Relaxed structures: Ca2GaGeAs

Films of Ca2GaGeAs with (010) faces were cut to different thicknesses. Each has the bulk's composition, and bare surfaces. Indices refer to the conventional cell of the ordered crystal (P21/m). The in-plane lattice was held at the bulk's, and all atoms relaxed.

Ca2GaGeAs (P21/m), relaxed in PBEsol (our DFT code):
{"group": "P2_1/m", "cell": {"a": 7.221, "b": 4.121, "c": 8.681, "beta": 105.7}, "sites": [["As", "2e", 0.1601, 0.25, 0.1733], ["Ca", "2e", 0.17, 0.75, 0.4038], ["Ca", "2e", 0.2426, 0.75, 0.9683], ["Ga", "2e", 0.4982, 0.25, 0.2834], ["Ge", "2e", 0.303, 0.25, 0.6925]]}

Ca2GaGeAs (P21/m), relaxed in LDA (CP2K):
{"group": "P2_1/m", "cell": {"a": 7.152, "b": 4.079, "c": 8.654, "beta": 106.06}, "sites": [["As", "2e", 0.1619, 0.25, 0.1753], ["Ca", "2e", 0.1731, 0.75, 0.4048], ["Ca", "2e", 0.2403, 0.75, 0.9697], ["Ga", "2e", 0.4968, 0.75, 0.7211], ["Ge", "2e", 0.2985, 0.25, 0.695]]}

The (010) surface of Ca2GaGeAs (P21/m), 4.1 Å film, relaxed in r2SCAN (our DFT code):
10
Lattice="8.9315 -0.1166 0 -2.1028 7.0552 0 0 0 15.0639" pbc="T T F"
Ca 2.7 6.823 6.061
As 2.038 0.293 6.627
Ga 2.848 2.537 6.845
Ge 5.382 2.565 7.208
Ca -0.267 1.844 7.497
Ca 7.095 5.094 7.567
Ge 1.446 4.373 7.856
Ga 3.98 4.401 8.219
As 4.79 6.646 8.436
Ca 4.128 0.115 9.003

The (010) surface of Ca2GaGeAs (P21/m), 4.1 Å film, relaxed in PBEsol (our DFT code):
10
Lattice="8.6822 -0.0011 0 -1.9543 6.9512 0 0 0 15.0639" pbc="T T F"
Ca 2.809 6.604 6.105
As 2.035 0.321 6.585
Ga 2.79 2.631 6.697
Ge 5.322 2.601 7.091
Ca -0.256 1.811 7.505
Ca 6.983 5.139 7.559
Ge 1.405 4.349 7.973
Ga 3.937 4.318 8.367
As 4.693 6.628 8.479
Ca 3.918 0.346 8.958

The (010) surface of Ca2GaGeAs (P21/m), 4.1 Å film, relaxed in LDA (CP2K):
10
Lattice="8.6551 -0.0196 0 -1.9635 6.8747 0 0 0 15.0639" pbc="T T F"
Ca 2.763 6.476 6.114
As 2.03 0.326 6.614
Ga 2.765 2.639 6.663
Ge 5.29 2.55 7.074
Ca -0.254 1.79 7.508
Ca 6.945 5.065 7.556
Ge 1.4 4.305 7.99
Ga 3.926 4.216 8.401
As 4.661 6.529 8.45
Ca 3.928 0.379 8.95

The (010) surface of Ca2GaGeAs (P21/m), 8.3 Å film, relaxed in r2SCAN (our DFT code):
20
Lattice="8.9315 -0.1166 0 -2.1028 7.0552 0 0 0 19.189" pbc="T T F"
As 2.39 0.508 6.277
Ga 3.392 2.719 6.451
Ca 3.069 6.343 6.514
Ge 5.867 2.27 6.858
Ca -1.002 5.114 6.985
Ca 0.034 1.532 7.85
Ge 1.755 4.157 8.042
As 5.552 5.997 8.371
Ga 5.543 3.62 8.862
Ca 3.416 1.287 9.027
Ca 3.411 5.651 10.162
Ga 1.285 3.318 10.327
As 1.275 0.942 10.818
Ge 5.072 2.781 11.147
Ca 6.794 5.406 11.339
Ca 7.829 1.824 12.204
Ge 0.96 4.668 12.331
Ca 3.758 0.595 12.675
Ga 3.435 4.219 12.738
As 4.437 6.43 12.912

The (010) surface of Ca2GaGeAs (P21/m), 8.3 Å film, relaxed in PBEsol (our DFT code):
20
Lattice="8.6822 -0.0011 0 -1.9543 6.9512 0 0 0 19.189" pbc="T T F"
As 2.304 0.604 6.269
Ga 3.265 2.841 6.445
Ca 3.106 6.296 6.515
Ge 5.744 2.386 6.743
Ca -0.945 5.127 6.959
Ca -0.007 1.613 7.91
Ge 1.719 4.214 8.11
As 5.434 6.085 8.427
Ga 5.392 3.674 8.791
Ca 3.38 1.298 8.959
Ca 3.347 5.652 10.23
Ga 1.335 3.276 10.398
As 1.293 0.865 10.762
Ge 5.008 2.735 11.079
Ca 6.733 5.337 11.279
Ca 7.672 1.822 12.23
Ge 0.983 4.564 12.446
Ca 3.62 0.653 12.674
Ga 3.461 4.109 12.744
As 4.423 6.346 12.92

The (010) surface of Ca2GaGeAs (P21/m), 8.3 Å film, relaxed in LDA (CP2K):
20
Lattice="8.6551 -0.0196 0 -1.9635 6.8747 0 0 0 19.189" pbc="T T F"
As 2.288 0.59 6.319
Ga 3.233 2.826 6.471
Ca 3.073 6.211 6.526
Ge 5.692 2.344 6.78
Ca -0.983 5.057 6.949
Ca -0.015 1.581 7.942
Ge 1.672 4.178 8.113
As 5.397 5.99 8.421
Ga 5.399 3.596 8.823
Ca 3.363 1.279 8.972
Ca 3.328 5.576 10.217
Ga 1.291 3.259 10.366
As 1.293 0.865 10.768
Ge 5.018 2.677 11.076
Ca 6.705 5.274 11.247
Ca 7.673 1.798 12.24
Ge 0.998 4.511 12.409
Ca 3.618 0.643 12.663
Ga 3.457 4.029 12.718
As 4.402 6.265 12.87
